Relaxed structures: InGaAl2N4

Hydrostatic pressure was applied to InGaAl2N4. The atoms and the lattice relaxed at each pressure.

InGaAl2N4 (P-42m), relaxed in N12 (VASP):
{"group": "P-42m", "cell": {"a": 4.526, "c": 4.515}, "sites": [["Al", "2f", 0, 0.5, 0.5], ["Ga", "1a", 0, 0, 0], ["In", "1d", 0.5, 0.5, 0], ["N", "4n", 0.2361, 0.2361, 0.7235]]}

InGaAl2N4 (P-42m), at 2.5 GPa, relaxed in r2SCAN (VASP):
{"group": "P-42m", "cell": {"a": 4.54, "c": 4.536}, "sites": [["Al", "2f", 0, 0.5, 0.5], ["Ga", "1a", 0, 0, 0], ["In", "1d", 0.5, 0.5, 0], ["N", "4n", 0.2361, 0.2361, 0.7239]]}

InGaAl2N4 (P-42m), at 2.5 GPa, relaxed in PBEsol (VASP):
{"group": "P-42m", "cell": {"a": 4.542, "c": 4.524}, "sites": [["Al", "2f", 0, 0.5, 0.5], ["Ga", "1a", 0, 0, 0], ["In", "1d", 0.5, 0.5, 0], ["N", "4n", 0.2358, 0.2358, 0.7251]]}

InGaAl2N4 (P-42m), at 2.5 GPa, relaxed in N12 (VASP):
{"group": "P-42m", "cell": {"a": 4.507, "c": 4.494}, "sites": [["Al", "2f", 0, 0.5, 0.5], ["Ga", "1a", 0, 0, 0], ["In", "1d", 0.5, 0.5, 0], ["N", "4n", 0.236, 0.236, 0.7234]]}

InGaAl2N4 (P-42m), at 2.5 GPa, relaxed in LDA (Quantum ESPRESSO):
{"group": "P-42m", "cell": {"a": 4.505, "c": 4.487}, "sites": [["Al", "2f", 0, 0.5, 0.5], ["Ga", "1a", 0, 0, 0], ["In", "1d", 0.5, 0.5, 0], ["N", "4n", 0.2362, 0.2362, 0.7258]]}

InGaAl2N4 (P-42m), at 5 GPa, relaxed in r2SCAN (VASP):
{"group": "P-42m", "cell": {"a": 4.521, "c": 4.517}, "sites": [["Al", "2f", 0, 0.5, 0.5], ["Ga", "1a", 0, 0, 0], ["In", "1d", 0.5, 0.5, 0], ["N", "4n", 0.236, 0.236, 0.7238]]}

InGaAl2N4 (P-42m), at 5 GPa, relaxed in PBEsol (VASP):
{"group": "P-42m", "cell": {"a": 4.523, "c": 4.504}, "sites": [["Al", "2f", 0, 0.5, 0.5], ["Ga", "1a", 0, 0, 0], ["In", "1d", 0.5, 0.5, 0], ["N", "4n", 0.2357, 0.2357, 0.725]]}

InGaAl2N4 (P-42m), at 5 GPa, relaxed in N12 (VASP):
{"group": "P-42m", "cell": {"a": 4.488, "c": 4.474}, "sites": [["Al", "2f", 0, 0.5, 0.5], ["Ga", "1a", 0, 0, 0], ["In", "1d", 0.5, 0.5, 0], ["N", "4n", 0.2359, 0.2359, 0.7233]]}

InGaAl2N4 (P-42m), at 5 GPa, relaxed in LDA (Quantum ESPRESSO):
{"group": "P-42m", "cell": {"a": 4.488, "c": 4.467}, "sites": [["Al", "2f", 0, 0.5, 0.5], ["Ga", "1a", 0, 0, 0], ["In", "1d", 0.5, 0.5, 0], ["N", "4n", 0.2361, 0.2361, 0.7257]]}

InGaAl2N4 (P-42m), at 10 GPa, relaxed in r2SCAN (VASP):
{"group": "P-42m", "cell": {"a": 4.488, "c": 4.481}, "sites": [["Al", "2f", 0, 0.5, 0.5], ["Ga", "1a", 0, 0, 0], ["In", "1d", 0.5, 0.5, 0], ["N", "4n", 0.2359, 0.2359, 0.7236]]}

InGaAl2N4 (P-42m), at 10 GPa, relaxed in PBEsol (VASP):
{"group": "P-42m", "cell": {"a": 4.489, "c": 4.465}, "sites": [["Al", "2f", 0, 0.5, 0.5], ["Ga", "1a", 0, 0, 0], ["In", "1d", 0.5, 0.5, 0], ["N", "4n", 0.2355, 0.2355, 0.7248]]}

InGaAl2N4 (P-42m), at 10 GPa, relaxed in N12 (VASP):
{"group": "P-42m", "cell": {"a": 4.455, "c": 4.437}, "sites": [["Al", "2f", 0, 0.5, 0.5], ["Ga", "1a", 0, 0, 0], ["In", "1d", 0.5, 0.5, 0], ["N", "4n", 0.2357, 0.2357, 0.7231]]}

InGaAl2N4 (P-42m), at 10 GPa, relaxed in LDA (Quantum ESPRESSO):
{"group": "P-42m", "cell": {"a": 4.456, "c": 4.431}, "sites": [["Al", "2f", 0, 0.5, 0.5], ["Ga", "1a", 0, 0, 0], ["In", "1d", 0.5, 0.5, 0], ["N", "4n", 0.2359, 0.2359, 0.7255]]}
